Relaxed structures: Ga5PAs4

Biaxial strain was applied to Ga5PAs4 in the (0001) plane. Positive strain is tensile. Indices refer to the conventional cell of the ordered crystal (R3m). On the cubic axes of the simpler crystal in which P and As aren't told apart, (0001) is of the type {111}. The atoms and the rest of the lattice relaxed, so that the only stress is the imposed one.

Ga5PAs4 (R3m), +0.5% biaxial strain in the (0001) plane, relaxed in r2SCAN (VASP):
{"group": "Cm", "cell": {"a": 6.922, "b": 3.996, "c": 16.357, "beta": 98.11}, "sites": [["As", "2a", 0.0492, 0, 0.1471], ["As", "2a", 0.2512, 0, 0.7533], ["As", "2a", 0.3501, 0.5, 0.5512], ["As", "2a", 0.4496, 0, 0.3491], ["Ga", "2a", 0.1016, 0.5, 0.8042], ["Ga", "2a", 0.2003, 0, 0.6019], ["Ga", "2a", 0.2997, 0.5, 0.3998], ["Ga", "2a", 0.3995, 0, 0.1977], ["Ga", "2a", 0.4986, 0.5, 0.9954], ["P", "2a", 0.1502, 0.5, 0.9502]]}

Ga5PAs4 (R3m), +1% biaxial strain in the (0001) plane, relaxed in r2SCAN (VASP):
{"group": "Cm", "cell": {"a": 6.956, "b": 4.016, "c": 16.326, "beta": 98.17}, "sites": [["As", "2a", 0.0493, 0, 0.1473], ["As", "2a", 0.2513, 0, 0.7535], ["As", "2a", 0.35, 0.5, 0.5514], ["As", "2a", 0.4496, 0, 0.3493], ["Ga", "2a", 0.1016, 0.5, 0.804], ["Ga", "2a", 0.2001, 0, 0.6018], ["Ga", "2a", 0.2997, 0.5, 0.3996], ["Ga", "2a", 0.3995, 0, 0.1975], ["Ga", "2a", 0.4985, 0.5, 0.9953], ["P", "2a", 0.1502, 0.5, 0.9503]]}

Ga5PAs4 (R3m), +1.5% biaxial strain in the (0001) plane, relaxed in r2SCAN (VASP):
{"group": "Cm", "cell": {"a": 6.991, "b": 4.036, "c": 16.296, "beta": 98.23}, "sites": [["As", "2a", 0.0503, 0.5, 0.6505], ["As", "2a", 0.1499, 0, 0.4484], ["As", "2a", 0.2486, 0.5, 0.2463], ["As", "2a", 0.4507, 0.5, 0.8525], ["Ga", "2a", 0.0015, 0, 0.0048], ["Ga", "2a", 0.1007, 0.5, 0.8027], ["Ga", "2a", 0.2003, 0, 0.6006], ["Ga", "2a", 0.2999, 0.5, 0.3984], ["Ga", "2a", 0.3985, 0, 0.1962], ["P", "2a", 0.3498, 0, 0.0495]]}

Ga5PAs4 (R3m), +1.5% biaxial strain in the (0001) plane, other dimensions held, relaxed in r2SCAN (VASP):
{"group": "Cm", "cell": {"a": 6.991, "b": 4.036, "c": 16.397, "beta": 98.17}, "sites": [["As", "2a", 0.0493, 0, 0.1473], ["As", "2a", 0.2513, 0, 0.7534], ["As", "2a", 0.35, 0.5, 0.5514], ["As", "2a", 0.4497, 0, 0.3494], ["Ga", "2a", 0.1015, 0.5, 0.8039], ["Ga", "2a", 0.2001, 0, 0.6017], ["Ga", "2a", 0.2998, 0.5, 0.3997], ["Ga", "2a", 0.3994, 0, 0.1976], ["Ga", "2a", 0.4986, 0.5, 0.9954], ["P", "2a", 0.1502, 0.5, 0.9502]]}
